Relaxed structures: Zr4CN

Films of Zr4CN with (110) faces were cut to different thicknesses. Each has the bulk's composition, and bare surfaces. Indices refer to the conventional cell of the ordered crystal (I41md). On the tetragonal axes of the simpler crystal in which C and N aren't told apart, (110) is of the type {100}. The in-plane lattice was held at the bulk's, and all atoms relaxed.

Zr4CN (I41md), relaxed in PBEsol:
{"group": "I4_1md", "cell": {"a": 7.651, "c": 6.637}, "sites": [["C", "4a", 0, 0, 0.2565], ["N", "4a", 0, 0, 0.7491], ["Zr", "8b", 0, 0.2959, 0.7563], ["Zr", "8b", 0, 0.2979, 0.2497]]}

The (110) surface of Zr4CN (I41md), 5.4 Å film, relaxed in r2SCAN:
12
Lattice="6.405 0.0068 0 -2.8951 5.7134 0 0 0 17.9142" pbc="T T F"
Zr 3.005 2.081 6.855
Zr -1.673 4.931 6.866
C 3.132 0.014 7.48
N 4.855 2.914 7.536
Zr 5.237 0.726 8.391
Zr 0.562 3.541 8.375
Zr 2.034 0.722 9.523
Zr 3.764 3.544 9.539
C 6.335 0.018 10.434
N 1.653 2.911 10.378
Zr 1.529 4.934 11.049
Zr -0.197 2.077 11.059

The (110) surface of Zr4CN (I41md), 5.4 Å film, relaxed in PBEsol:
12
Lattice="6.3466 -0.0014 0 -2.8759 5.6576 0 0 0 17.9142" pbc="T T F"
Zr 2.966 2.066 6.877
Zr -1.678 4.883 6.887
C 3.107 0.007 7.516
N 4.829 2.864 7.558
Zr 5.189 0.718 8.382
Zr 0.548 3.5 8.365
Zr 2.016 0.719 9.532
Zr 3.722 3.499 9.549
C 6.281 0.007 10.398
N 1.656 2.865 10.356
Zr -0.207 2.067 11.037
Zr 1.495 4.883 11.027

The (110) surface of Zr4CN (I41md), 8.1 Å film, relaxed in r2SCAN:
18
Lattice="6.405 0.0068 0 -2.8951 5.7134 0 0 0 20.6186" pbc="T T F"
Zr 3.078 2.038 6.77
Zr -1.601 4.877 6.765
N 4.922 2.886 7.441
C 0.294 5.68 7.399
Zr 5.216 0.746 8.44
Zr 0.547 3.549 8.438
Zr 1.991 0.744 9.399
Zr 3.731 3.574 9.412
N 1.752 2.855 10.309
C 3.493 5.693 10.309
Zr -0.239 2.112 11.22
Zr 1.496 4.945 11.207
Zr 2.916 2.095 12.18
Zr -1.697 4.988 12.179
C 4.93 2.835 13.219
N 0.344 5.695 13.178
Zr 0.422 3.667 13.849
Zr 5.073 0.781 13.854

The (110) surface of Zr4CN (I41md), 8.1 Å film, relaxed in PBEsol:
18
Lattice="6.3466 -0.0014 0 -2.8759 5.6576 0 0 0 20.6186" pbc="T T F"
Zr 3.034 2.025 6.816
Zr -1.607 4.833 6.815
N 4.89 2.837 7.493
C 0.29 5.619 7.46
Zr 5.188 0.723 8.423
Zr 0.553 3.497 8.428
Zr 1.984 0.728 9.428
Zr 3.704 3.523 9.441
N 1.732 2.822 10.309
C 3.455 5.63 10.309
Zr -0.249 2.099 11.19
Zr 1.463 4.898 11.178
Zr 2.867 2.077 12.191
Zr -1.706 4.953 12.195
N 0.314 5.645 13.126
C 4.878 2.803 13.158
Zr 5.037 0.756 13.804
Zr 0.431 3.622 13.803

The (110) surface of Zr4CN (I41md), 10.8 Å film, relaxed in r2SCAN:
24
Lattice="6.405 0.0068 0 -2.8951 5.7134 0 0 0 23.323" pbc="T T F"
Zr 3.059 2.049 6.728
Zr -1.635 4.9 6.735
N 4.904 2.903 7.411
C 0.263 5.695 7.379
Zr 0.503 3.574 8.422
Zr 5.158 0.781 8.46
Zr 1.951 0.77 9.333
Zr 3.68 3.599 9.335
N 1.741 2.874 10.267
C 3.467 5.696 10.303
Zr -0.172 2.096 11.216
Zr 1.527 4.903 11.224
Zr 2.975 2.046 12.099
Zr -1.62 4.952 12.107
C 4.915 2.839 13.02
N 3.189 0.017 13.056
Zr 5.128 0.742 13.988
Zr 0.504 3.627 13.99
Zr 1.95 0.717 14.901
Zr 3.71 3.638 14.863
N 6.352 0.046 15.913
C 1.71 2.839 15.944
Zr -0.187 2.043 16.588
Zr 1.612 4.906 16.595

The (110) surface of Zr4CN (I41md), 10.8 Å film, relaxed in PBEsol:
24
Lattice="6.3466 -0.0014 0 -2.8759 5.6576 0 0 0 23.323" pbc="T T F"
Zr 3.007 2.044 6.791
Zr -1.644 4.855 6.798
C 0.261 5.634 7.442
N 4.869 2.855 7.474
Zr 0.502 3.528 8.436
Zr 5.126 0.76 8.451
Zr 1.95 0.751 9.373
Zr 3.66 3.545 9.384
N 1.719 2.838 10.283
C 3.429 5.637 10.304
Zr -0.196 2.081 11.205
Zr 1.489 4.866 11.213
Zr 2.927 2.038 12.11
Zr -1.634 4.91 12.118
N 3.157 0.009 13.04
C 4.867 2.808 13.019
Zr 5.098 0.717 13.939
Zr 0.512 3.579 13.95
Zr 1.94 0.699 14.887
Zr 3.688 3.589 14.872
N 6.306 0.026 15.849
C 1.699 2.806 15.881
Zr -0.206 2.027 16.525
Zr 1.569 4.872 16.532
